Relaxed structures: TaAu5

In TaAu5, every Au atom was replaced by Cu, Ag or Pt. Each began in the structure of TaAu5, and the atoms and the lattice relaxed within its symmetry.

TaAu5 (P-62m), relaxed in PBEsol (VASP):
{"group": "P-62m", "cell": {"a": 4.928, "c": 4.818}, "sites": [["Au", "2c", "1/3", "2/3", 0], ["Au", "3g", 0, 0.321, 0.5], ["Ta", "1a", 0, 0, 0]]}

TaAu5 (P-62m), relaxed in BEEF-vdW (VASP):
{"group": "P-62m", "cell": {"a": 5.048, "c": 4.935}, "sites": [["Au", "2c", "1/3", "2/3", 0], ["Au", "3g", 0, 0.3197, 0.5], ["Ta", "1a", 0, 0, 0]]}

TaCu5 (P-62m), relaxed in BEEF-vdW (VASP):
{"group": "P-62m", "cell": {"a": 4.566, "c": 4.423}, "sites": [["Cu", "2c", "1/3", "2/3", 0], ["Cu", "3g", 0, 0.3383, 0.5], ["Ta", "1a", 0, 0, 0]]}

TaAg5 (P-62m), relaxed in PBEsol (VASP):
{"group": "P-62m", "cell": {"a": 4.905, "c": 4.787}, "sites": [["Ag", "2c", "1/3", "2/3", 0], ["Ag", "3g", 0, 0.3272, 0.5], ["Ta", "1a", 0, 0, 0]]}

TaAg5 (P-62m), relaxed in BEEF-vdW (VASP):
{"group": "P-62m", "cell": {"a": 5.043, "c": 4.926}, "sites": [["Ag", "2c", "1/3", "2/3", 0], ["Ag", "3g", 0, 0.3263, 0.5], ["Ta", "1a", 0, 0, 0]]}

TaPt5 (P-62m), relaxed in BEEF-vdW (VASP):
{"group": "P-62m", "cell": {"a": 4.922, "c": 4.592}, "sites": [["Pt", "2c", "1/3", "2/3", 0], ["Pt", "3g", 0, 0.3337, 0.5], ["Ta", "1a", 0, 0, 0]]}

TaPt5 (P-62m), held on the lattice of TaAu5, relaxed in r2SCAN (VASP):
{"group": "P-62m", "cell": {"a": 4.965, "c": 4.879}, "sites": [["Pt", "2c", "1/3", "2/3", 0], ["Pt", "3g", 0, 0.3336, 0.5], ["Ta", "1a", 0, 0, 0]]}

TaPt5 (P-62m), held on the lattice of TaAu5, relaxed in PBEsol (VASP):
{"group": "P-62m", "cell": {"a": 4.928, "c": 4.818}, "sites": [["Pt", "2c", "1/3", "2/3", 0], ["Pt", "3g", 0, 0.3347, 0.5], ["Ta", "1a", 0, 0, 0]]}

TaPt5 (P-62m), held on the lattice of TaAu5, relaxed in BEEF-vdW (VASP):
{"group": "P-62m", "cell": {"a": 5.048, "c": 4.935}, "sites": [["Pt", "2c", "1/3", "2/3", 0], ["Pt", "3g", 0, 0.3313, 0.5], ["Ta", "1a", 0, 0, 0]]}
